Mn6WFe (Amm2)

This crystal was built from V6WFe (Amm2) by replacing V by Mn.

Method
Structure relaxed by PBEsol in our DFT code. Relaxed separately: the machine-learned potential PET-OMat-S.

Computing times, on virtual CPUs of a shared AMD EPYC server
Method | k-points | One run
PBEsol (our DFT code) | 10×8×8 | 2.1 min on 2 CPUs
PET-OMat-S | n/a | under 1 s on 1 CPU
One run is the wall time to compute the 8-atom cell from scratch, at fixed geometry with those k-points, plus any analysis of its bands, orbitals and charges, which differs between methods.

The formation energy's elemental references include antiferromagnetic fcc Mn. The spins were started parallel, and another order may lie lower.

Structure
The crystal is orthorhombic (Amm2). Its primitive cell in JSON:
{"lattice_angstrom": [[-3.8921, 0.0, 0.0], [0.0, -2.9761, 3.9161], [0.0, 2.9761, 3.9161]], "species": ["Mn", "Mn", "Mn", "Mn", "Mn", "Mn", "Fe", "W"], "fractional": [[0.0, 0.9925, 0.9925], [0.5, 0.7571, 0.7571], [0.0, 0.0057, 0.4985], [0.0, 0.4985, 0.0057], [0.5, 0.768, 0.245], [0.5, 0.245, 0.768], [0.5, 0.2509, 0.2509], [0.0, 0.5033, 0.5033]]}

Properties
Property | Method and value
Formation energy (eV/atom) | PET-OMat-S gives 0.075
Volume per atom (Å³) | PET-OMat-S gives 11.85
Bulk modulus (GPa) | PET-OMat-S gives 151

PBEsol in the program GPAW has no result, as it didn't converge within the allowed steps. r2SCAN in our DFT code has no result, as its electronic state failed the program's own checks.

Stability
At 0 K, PBEsol finds no imaginary vibration at the zone centre. In PBEsol it is unstable against its elements.